Relaxed structures: Sr2InTaO6

The crystal structure of Sr2InTaO6 was changed from P4/mmm to Fm-3m or C2/m. The composition was held, and the atoms and the lattice relaxed within each structure's symmetry.

Sr2InTaO6 (Fm-3m), unstable to distortion according to a learned potential, relaxed in PBE (GPAW):
{"group": "Fm-3m", "cell": {"a": 8.252}, "sites": [["In", "4a", 0, 0, 0], ["O", "24e", 0, 0, 0.259], ["Sr", "8c", 0.25, 0.25, 0.25], ["Ta", "4b", 0, 0, 0.5]]}

Sr2InTaO6 (C2/m), relaxed in PBE (GPAW):
{"group": "C2/m", "cell": {"a": 10.013, "b": 5.804, "c": 5.832, "beta": 125.3}, "sites": [["In", "2a", 0, 0, 0], ["O", "4i", 0.2384, 0.5, 0.8172], ["O", "8j", 0.0432, 0.2586, 0.3048], ["Sr", "4i", 0.2494, 0, 0.7396], ["Ta", "2d", 0, 0.5, 0.5]]}
